Relaxed structures: Ti2TaMn3

Films of Ti2TaMn3 were cut with (110) or (101) faces. Each has the bulk's composition, and bare surfaces. Indices refer to the conventional cell of the ordered crystal (P4/mmm). On the cubic axes of the simpler crystal in which Ti and Ta aren't told apart, (110) is of the type {110} and (101) is of the type {310}. The in-plane lattice was held at the bulk's, and all atoms relaxed.

The (110) surface of Ti2TaMn3 (P4/mmm), 8.4 Å film, relaxed in r2SCAN (VASP) (doubtful):
24
Lattice="8.9613 0 0 0 4.2407 0 0 0 19.3075" pbc="T T F"
Ta 0 2.12 6.465
Mn 1.506 0 6.556
Mn 4.481 0 6.566
Mn 7.455 0 6.556
Ti 2.993 2.12 6.565
Ti 5.968 2.12 6.565
Ta 0 0 8.579
Ti 3.016 0 8.61
Ti 5.946 0 8.61
Mn 1.494 2.12 8.571
Mn 4.481 2.12 8.59
Mn 7.467 2.12 8.571
Mn 1.494 0 10.736
Mn 4.481 0 10.718
Mn 7.467 0 10.736
Ta 0 2.12 10.728
Ti 3.016 2.12 10.697
Ti 5.946 2.12 10.697
Ti 2.993 0 12.742
Ti 5.968 0 12.742
Mn 4.481 2.12 12.742
Ta 0 0 12.843
Mn 1.506 2.12 12.752
Mn 7.455 2.12 12.752

The (110) surface of Ti2TaMn3 (P4/mmm), 8.4 Å film, relaxed in PBEsol (Quantum ESPRESSO) (doubtful):
24
Lattice="8.8929 0 0 0 4.205 0 0 0 19.3075" pbc="T T F"
Ta 0 2.103 6.478
Mn 1.503 0 6.61
Mn 4.446 0 6.64
Mn 7.39 0 6.61
Ti 2.973 2.103 6.568
Ti 5.92 2.103 6.568
Ta 0 0 8.59
Ti 2.992 0 8.617
Ti 5.9 0 8.617
Mn 1.495 2.103 8.58
Mn 4.446 2.103 8.595
Mn 7.398 2.103 8.58
Mn 1.495 0 10.728
Mn 4.446 0 10.712
Mn 7.398 0 10.728
Ta 0 2.103 10.717
Ti 2.992 2.103 10.69
Ti 5.9 2.103 10.69
Ti 2.973 0 12.74
Ti 5.92 0 12.74
Mn 1.503 2.103 12.698
Mn 4.446 2.103 12.668
Mn 7.39 2.103 12.698
Ta 0 0 12.829

The (101) surface of Ti2TaMn3 (P4/mmm), 11.3 Å film, relaxed in r2SCAN (VASP) (doubtful):
24
Lattice="9.4497 0 0 0 2.9986 0 0 0 23.359" pbc="T T F"
Ti 5.475 0 6.652
Mn 1.073 1.499 6.679
Ta 8.604 0 7.35
Mn 3.735 1.499 7.452
Mn 6.577 1.499 8.27
Ti 1.908 0 8.415
Mn 9.426 1.499 9.26
Ti 4.691 0 9.393
Ta 7.553 0 10.233
Mn 2.842 1.499 10.291
Ti 0.965 0 11.193
Mn 5.661 1.499 11.221
Mn 8.487 1.499 12.138
Ti 3.733 0 12.166
Ta 6.596 0 13.126
Mn 1.856 1.499 13.068
Ti 0.008 0 13.966
Mn 4.722 1.499 14.099
Ti 2.791 0 14.944
Mn 7.571 1.499 15.089
Mn 0.963 1.499 15.907
Ta 5.544 0 16.009
Ti 8.673 0 16.707
Mn 3.626 1.499 16.68

The (101) surface of Ti2TaMn3 (P4/mmm), 11.3 Å film, relaxed in PBEsol (Quantum ESPRESSO) (doubtful):
24
Lattice="9.3768 0 0 0 2.9734 0 0 0 23.359" pbc="T T F"
Ti 5.398 0 6.674
Mn 1.02 1.487 6.75
Ta 8.507 0 7.367
Mn 3.736 1.487 7.51
Mn 6.517 1.487 8.304
Ti 1.893 0 8.436
Mn 9.36 1.487 9.292
Ti 4.656 0 9.405
Ta 7.491 0 10.24
Mn 2.816 1.487 10.309
Ti 0.956 0 11.198
Mn 5.608 1.487 11.224
Mn 8.432 1.487 12.135
Ti 3.706 0 12.161
Ta 6.548 0 13.119
Mn 1.847 1.487 13.05
Ti 0.006 0 13.954
Mn 4.679 1.487 14.067
Ti 2.769 0 14.923
Mn 7.522 1.487 15.055
Mn 0.926 1.487 15.849
Ta 5.532 0 15.992
Mn 3.642 1.487 16.609
Ti 8.641 0 16.685
